Relaxed structures: InAlSb2

One point defect at a time was put into InAlSb2: In-on-Al antisite; Al-on-In antisite; Al interstitial. The perfect cell has 32 atoms. Its lattice was held, and the atoms relaxed.

A neutral In-on-Al antisite in InAlSb2 (P-4m2), 32-atom cell, relaxed in PBEsol (VASP):
{"group": "I-42m", "cell": {"a": 12.691, "c": 12.646}, "sites": [["Al", "2b", 0, 0, 0.5], ["Al", "4c", 0, 0.5, 0], ["Al", "8i", 0.2482, 0.2482, 0.4998], ["In", "2a", 0, 0, 0], ["In", "16j", 0.0001, 0.2518, 0.2516], ["Sb", "8i", 0.1241, 0.1241, 0.3827], ["Sb", "8i", 0.1305, 0.1305, 0.8777], ["Sb", "16j", 0.1243, 0.3747, 0.1159]]}

A neutral Al interstitial in InAlSb2 (P-4m2), 32-atom cell, relaxed in PBEsol (VASP):
{"group": "Fmm2", "cell": {"a": 17.948, "b": 17.948, "c": 12.646}, "sites": [["Al", "4a", 0, 0, 0.2528], ["Al", "8c", 0, 0.1241, 0.8841], ["Al", "8c", 0, 0.1268, 0.3866], ["Al", "16e", 0.2496, 0.1272, 0.3814], ["In", "8d", 0.1247, 0, 0.6366], ["In", "8d", 0.1362, 0, 0.124], ["In", "16e", 0.1242, 0.2493, 0.6327], ["Sb", "4a", 0, 0, 0.0028], ["Sb", "4a", 0, 0, 0.5029], ["Sb", "8b", 0.25, 0.25, 0.0008], ["Sb", "8c", 0, 0.2482, 0.9996], ["Sb", "8d", 0.2421, 0, 0.4902], ["Sb", "16e", 0.1247, 0.1249, 0.2652], ["Sb", "16e", 0.1248, 0.1255, 0.7681]]}
